Relaxed structures: Ta2Nb4C3

In Ta2Nb4C3, one Nb atom in 12 (site 4 of 4) was replaced by Mo or W. All runs used one cell of 27 atoms, in which the atoms and the lattice relaxed.

Ta2Nb4C3 (Cm), relaxed in r2SCAN:
{"group": "Cm", "cell": {"a": 11.318, "b": 3.125, "c": 7.349, "beta": 104.0}, "sites": [["C", "2a", 0.1657, 0.5, 0.3328], ["C", "2a", 0.3337, 0, 0.6677], ["C", "2a", 0.4992, 0.5, 0.0009], ["Nb", "2a", 0.1399, 0.5, 0.0268], ["Nb", "2a", 0.1943, 0.5, 0.6392], ["Nb", "2a", 0.3065, 0, 0.3605], ["Nb", "2a", 0.4728, 0.5, 0.6938], ["Ta", "2a", 0.0272, 0, 0.3055], ["Ta", "2a", 0.3608, 0, 0.9728]]}

Ta2Nb4C3 (Cm), relaxed in PBEsol:
{"group": "Cm", "cell": {"a": 11.249, "b": 3.104, "c": 7.303, "beta": 104.06}, "sites": [["C", "2a", 0.166, 0.5, 0.3328], ["C", "2a", 0.3337, 0, 0.6674], ["C", "2a", 0.4995, 0.5, 0.0007], ["Nb", "2a", 0.1396, 0.5, 0.027], ["Nb", "2a", 0.1945, 0.5, 0.6389], ["Nb", "2a", 0.3062, 0, 0.3608], ["Nb", "2a", 0.4727, 0.5, 0.6941], ["Ta", "2a", 0.0272, 0, 0.3056], ["Ta", "2a", 0.3607, 0, 0.9728]]}

Ta2Nb4C3 (Cm), relaxed in HSE06:
{"group": "Cm", "cell": {"a": 11.277, "b": 3.11, "c": 7.32, "beta": 104.07}, "sites": [["C", "2a", 0.1661, 0.5, 0.333], ["C", "2a", 0.3336, 0, 0.6671], ["C", "2a", 0.4996, 0.5, 0.0006], ["Nb", "2a", 0.1394, 0.5, 0.0272], ["Nb", "2a", 0.1947, 0.5, 0.6389], ["Nb", "2a", 0.306, 0, 0.3609], ["Nb", "2a", 0.4726, 0.5, 0.6941], ["Ta", "2a", 0.0273, 0, 0.3057], ["Ta", "2a", 0.3607, 0, 0.9725]]}

Mo substituting for Nb (site 4 of 4) in Ta2Nb4C3 (Cm), 1 in 12, relaxed in r2SCAN:
27
Lattice="5.6415 -4.6783 -0.0004 5.6415 4.6783 -0.0004 -1.7575 0 7.1152" pbc="T T T"
C 5.637 -1.552 0.008
C 11.27 0 0.008
C 5.637 1.552 0.008
Nb 7.173 -3.109 0.184
Mo 7.133 0 0.212
Nb 7.173 3.109 0.184
Ta 5.413 -1.56 2.174
Ta -0.221 0 2.175
Ta 5.413 1.56 2.174
C 6.93 -3.114 2.362
C 6.927 0 2.357
C 6.93 3.114 2.362
Nb 8.465 -1.552 2.557
Nb 2.825 0 2.563
Nb 8.465 1.552 2.557
Nb 1.075 -1.555 4.543
Nb 1.075 1.555 4.543
Nb 6.703 0 4.554
C 2.59 -3.117 4.751
C 2.601 0 4.753
C 2.59 3.117 4.751
Nb 4.124 -1.557 4.942
Nb 9.756 0 4.935
Nb 4.124 1.557 4.942
Ta 2.35 -3.121 6.925
Ta 2.363 0 6.922
Ta 2.35 3.121 6.925

Mo substituting for Nb (site 4 of 4) in Ta2Nb4C3 (Cm), 1 in 12, relaxed in PBEsol:
27
Lattice="5.6047 -4.6493 -0.0031 5.6047 4.6493 -0.0031 -1.7495 0 7.0729" pbc="T T T"
C 5.604 -1.542 0.003
C 11.201 0 0.001
C 5.604 1.542 0.003
Nb 7.124 -3.09 0.182
Mo 7.08 0 0.212
Nb 7.124 3.09 0.182
Ta 5.375 -1.55 2.158
Ta -0.221 0 2.162
Ta 5.375 1.55 2.158
C 6.886 -3.095 2.344
C 6.883 0 2.339
C 6.886 3.095 2.344
Nb 8.407 -1.543 2.539
Nb 2.803 0 2.549
Nb 8.407 1.543 2.539
Nb 1.068 -1.545 4.512
Nb 6.66 0 4.521
Nb 1.068 1.545 4.512
C 2.572 -3.097 4.718
C 2.581 0 4.721
C 2.572 3.097 4.718
Nb 4.094 -1.547 4.913
Nb 9.69 0 4.903
Nb 4.094 1.547 4.913
Ta 2.33 -3.103 6.88
Ta 2.342 0 6.878
Ta 2.33 3.103 6.88

Mo substituting for Nb (site 4 of 4) in Ta2Nb4C3 (Cm), 1 in 12, relaxed in HSE06:
27
Lattice="5.624 -4.6543 -0.0022 5.624 4.6543 -0.0022 -1.7543 0 7.081" pbc="T T T"
C 5.625 -1.543 0.004
C 11.24 0 0.002
C 5.625 1.543 0.004
Nb 7.145 -3.094 0.183
Mo 7.105 0 0.211
Nb 7.145 3.094 0.183
Ta 5.397 -1.552 2.164
Ta -0.22 0 2.167
Ta 5.397 1.552 2.164
C 6.912 -3.098 2.349
C 6.909 0 2.344
C 6.912 3.098 2.349
Nb 8.432 -1.545 2.543
Nb 8.432 1.545 2.543
Nb 2.808 0 2.551
Nb 1.076 -1.547 4.52
Nb 6.686 0 4.527
Nb 1.076 1.547 4.52
C 2.58 -3.101 4.723
C 2.591 0 4.725
C 2.58 3.101 4.723
Nb 4.105 -1.549 4.917
Nb 9.72 0 4.909
Nb 4.105 1.549 4.917
Ta 2.342 -3.103 6.891
Ta 2.354 0 6.887
Ta 2.342 3.103 6.891

W substituting for Nb (site 4 of 4) in Ta2Nb4C3 (Cm), 1 in 12, relaxed in r2SCAN:
27
Lattice="5.6411 -4.6768 0.0012 5.6411 4.6768 0.0012 -1.7554 0 7.1121" pbc="T T T"
C 5.645 -1.542 0.011
C 11.267 0 0.011
C 5.645 1.542 0.011
Nb 7.172 -3.109 0.187
W 7.141 0 0.208
Nb 7.172 3.109 0.187
Ta 5.411 -1.561 2.178
Ta -0.22 0 2.175
Ta 5.411 1.561 2.178
C 6.927 0 2.345
C 6.929 -3.114 2.364
C 6.929 3.114 2.364
Nb 8.464 -1.553 2.558
Nb 2.826 0 2.562
Nb 8.464 1.553 2.558
Nb 1.077 -1.554 4.542
Nb 1.077 1.554 4.542
Nb 6.703 0 4.555
C 2.59 -3.117 4.752
C 2.6 0 4.752
C 2.59 3.117 4.752
Nb 4.124 -1.556 4.94
Nb 9.756 0 4.936
Nb 4.124 1.556 4.94
Ta 2.352 -3.119 6.925
Ta 2.36 0 6.921
Ta 2.352 3.119 6.925

W substituting for Nb (site 4 of 4) in Ta2Nb4C3 (Cm), 1 in 12, relaxed in PBEsol:
27
Lattice="5.6047 -4.6485 -0.0022 5.6047 4.6485 -0.0022 -1.7482 0 7.0713" pbc="T T T"
C 5.61 -1.534 0.006
C 11.199 0 0.002
C 5.61 1.534 0.006
Nb 7.123 -3.091 0.184
W 7.093 0 0.205
Nb 7.123 3.091 0.184
Ta 5.373 -1.552 2.162
Ta -0.221 0 2.163
Ta 5.373 1.552 2.162
C 6.886 -3.095 2.346
C 6.883 0 2.33
C 6.886 3.095 2.346
Nb 8.406 -1.544 2.541
Nb 2.804 0 2.548
Nb 8.406 1.544 2.541
Nb 1.068 -1.545 4.512
Nb 6.66 0 4.521
Nb 1.068 1.545 4.512
C 2.572 -3.098 4.719
C 2.58 0 4.72
C 2.572 3.098 4.719
Nb 4.093 -1.547 4.911
Nb 9.689 0 4.904
Nb 4.093 1.547 4.911
Ta 2.331 -3.101 6.881
Ta 2.339 0 6.877
Ta 2.331 3.101 6.881

W substituting for Nb (site 4 of 4) in Ta2Nb4C3 (Cm), 1 in 12, relaxed in HSE06:
27
Lattice="5.6277 -4.6515 0.0011 5.6277 4.6515 0.0011 -1.7512 0 7.0744" pbc="T T T"
C 5.635 -1.535 0.008
C 11.246 0 0.008
C 5.635 1.535 0.008
Nb 7.148 -3.093 0.186
W 7.119 0 0.205
Nb 7.148 3.093 0.186
Ta 5.4 -1.552 2.171
Ta -0.218 0 2.168
Ta 5.4 1.552 2.171
C 6.915 0 2.338
C 6.917 -3.097 2.353
C 6.917 3.097 2.353
Nb 8.437 -1.545 2.544
Nb 2.811 0 2.548
Nb 8.437 1.545 2.544
Nb 1.08 -1.546 4.519
Nb 6.694 0 4.531
Nb 1.08 1.546 4.519
C 2.584 -3.1 4.722
C 2.594 0 4.722
C 2.584 3.1 4.722
Nb 4.108 -1.548 4.912
Nb 9.727 0 4.909
Nb 4.108 1.548 4.912
Ta 2.349 -3.101 6.89
Ta 2.356 0 6.885
Ta 2.349 3.101 6.89
